K2InGaS4 (C2)

This crystal was derived from KAlS2 (C2) by replacing Al by In, then making a 1 + 1 superlattice of In and Ga (001) planes (on the ordered crystal's own axes).

Method
r2SCAN: meta-GGA DFT (VASP), gave the structure
HSE06: hybrid DFT (VASP), at the r2SCAN geometry
PBEsol: plane-wave DFT (VASP), relaxed for itself
PET-OMat-S: machine-learned potential, relaxed for itself

Computing times, on virtual CPUs of a shared AMD EPYC server
Method | k-points | One run
r2SCAN (VASP) | 4×4×4 | not given
r2SCAN (GPAW) | 4×4×4 | 5.2 min on 6 CPUs
PBEsol (VASP) | 4×4×4 | not given
SCAN (GPAW) | 4×4×4 | 8.7 min on 8 CPUs
HSE06 (VASP) | 2×3×3 | not given
M08-HX (VASP) | 2×3×3 | not given
PET-OMat-S | n/a | under 1 s on 1 CPU
One run is the wall time to compute the 8-atom cell from scratch, at fixed geometry with those k-points, plus any analysis of its bands, orbitals and charges, which differs between methods.

The formation energy's elemental references include the S8 molecule.

Structure
{"space_group": "C2 (No. 5)", "abc_angstrom": [12.152, 7.229, 6.312], "angles": [90, 107.85, 90], "sites": [["Ga", "2a", 0, 0.5898, 0], ["In", "2b", 0, 0.5841, 0.5], ["S", "4c", 0.3945, 0.2685, 0.1697], ["S", "4c", 0.1156, 0.4256, 0.2974], ["K", "4c", 0.1627, 0.0017, 0.2755]]}

K has 3 S at 3.13 to 3.22 Å; In has 4 S at 2.45 to 2.48 Å; Ga has 4 S at 2.30 Å.

Stability
At 0 K, PET-OMat-S finds almost no stiffness against one strain.

Properties
Property | r2SCAN | HSE06 | PBEsol | PET-OMat-S
Band gap (eV) | 3.18 | 3.73 | 2.62 | n/a
Formation energy (eV/atom) | −1.110 | n/a | −0.928 | −0.945
Volume per atom (Å³) | 32.99 | n/a | 32.17 | 34.82
Harmonic-mean electron mass (m_e) | 0.389 | n/a | 0.367 | n/a
Harmonic-mean hole mass (m_e) | 1.03 | n/a | 0.85 | n/a

In r2SCAN the gap is direct; the valence edge is mainly S p; the conduction edge is mainly S s, S p and In s. M08-HX typically makes a semiconductor's gap 2.1 eV too wide. The hybrid M08-HX in the program VASP disagrees on the band gap, giving 4.95 eV.